Relaxed structures: ScIn2AlN4

In ScIn2AlN4, every Al atom was replaced by Ga or Y. Each began in the structure of ScIn2AlN4, and the atoms and the lattice relaxed within its symmetry.

ScIn2AlN4 (R3m), relaxed in rev-vdW-DF2 (VASP):
{"group": "R3m", "cell": {"a": 3.179, "c": 31.111}, "sites": [["Al", "3a", 0, 0, 0.7517], ["In", "3a", 0, 0, 0.0035], ["In", "3a", 0, 0, 0.2479], ["N", "3a", 0, 0, 0.1214], ["N", "3a", 0, 0, 0.3834], ["N", "3a", 0, 0, 0.6259], ["N", "3a", 0, 0, 0.8701], ["Sc", "3a", 0, 0, 0.4961]]}

ScIn2AlN4 (R3m), relaxed in mBEEF (VASP):
{"group": "R3m", "cell": {"a": 3.167, "c": 31.009}, "sites": [["Al", "3a", 0, 0, 0.7512], ["In", "3a", 0, 0, 0.0036], ["In", "3a", 0, 0, 0.2484], ["N", "3a", 0, 0, 0.1208], ["N", "3a", 0, 0, 0.383], ["N", "3a", 0, 0, 0.6262], ["N", "3a", 0, 0, 0.8707], ["Sc", "3a", 0, 0, 0.496]]}

ScIn2AlN4 (R3m), relaxed in LDA (SIESTA):
{"group": "R3m", "cell": {"a": 3.146, "c": 30.749}, "sites": [["Al", "3a", 0, 0, 0.7518], ["In", "3a", 0, 0, 0.0036], ["In", "3a", 0, 0, 0.2478], ["N", "3a", 0, 0, 0.1216], ["N", "3a", 0, 0, 0.3834], ["N", "3a", 0, 0, 0.6259], ["N", "3a", 0, 0, 0.8698], ["Sc", "3a", 0, 0, 0.4961]]}

ScIn2GaN4 (R3m), relaxed in mBEEF (VASP):
{"group": "R3m", "cell": {"a": 3.204, "c": 31.167}, "sites": [["Ga", "3a", 0, 0, 0.2486], ["In", "3a", 0, 0, 0.7516], ["In", "3a", 0, 0, 0.9973], ["N", "3a", 0, 0, 0.1289], ["N", "3a", 0, 0, 0.3742], ["N", "3a", 0, 0, 0.6189], ["N", "3a", 0, 0, 0.8773], ["Sc", "3a", 0, 0, 0.5033]]}

ScIn2YN4 (R3m), relaxed in rev-vdW-DF2 (VASP):
{"group": "R3m", "cell": {"a": 3.333, "c": 32.116}, "sites": [["In", "3a", 0, 0, 0.0004], ["In", "3a", 0, 0, 0.7513], ["N", "3a", 0, 0, 0.1274], ["N", "3a", 0, 0, 0.3764], ["N", "3a", 0, 0, 0.6256], ["N", "3a", 0, 0, 0.8718], ["Sc", "3a", 0, 0, 0.498], ["Y", "3a", 0, 0, 0.2492]]}

ScIn2YN4 (R3m), relaxed in r2SCAN (VASP):
{"group": "R3m", "cell": {"a": 3.329, "c": 32.142}, "sites": [["In", "3a", 0, 0, 0.249], ["In", "3a", 0, 0, 0.9992], ["N", "3a", 0, 0, 0.1282], ["N", "3a", 0, 0, 0.3739], ["N", "3a", 0, 0, 0.6237], ["N", "3a", 0, 0, 0.8732], ["Sc", "3a", 0, 0, 0.5021], ["Y", "3a", 0, 0, 0.7506]]}

ScIn2YN4 (R3m), relaxed in mBEEF (VASP):
{"group": "R3m", "cell": {"a": 3.328, "c": 32.148}, "sites": [["In", "3a", 0, 0, 0.0009], ["In", "3a", 0, 0, 0.7511], ["N", "3a", 0, 0, 0.1265], ["N", "3a", 0, 0, 0.3762], ["N", "3a", 0, 0, 0.626], ["N", "3a", 0, 0, 0.8718], ["Sc", "3a", 0, 0, 0.498], ["Y", "3a", 0, 0, 0.2496]]}

ScIn2YN4 (R3m), relaxed in LDA (SIESTA):
{"group": "R3m", "cell": {"a": 3.296, "c": 31.737}, "sites": [["In", "3a", 0, 0, 0.2486], ["In", "3a", 0, 0, 0.9996], ["N", "3a", 0, 0, 0.1284], ["N", "3a", 0, 0, 0.3744], ["N", "3a", 0, 0, 0.6236], ["N", "3a", 0, 0, 0.8723], ["Sc", "3a", 0, 0, 0.5021], ["Y", "3a", 0, 0, 0.7509]]}
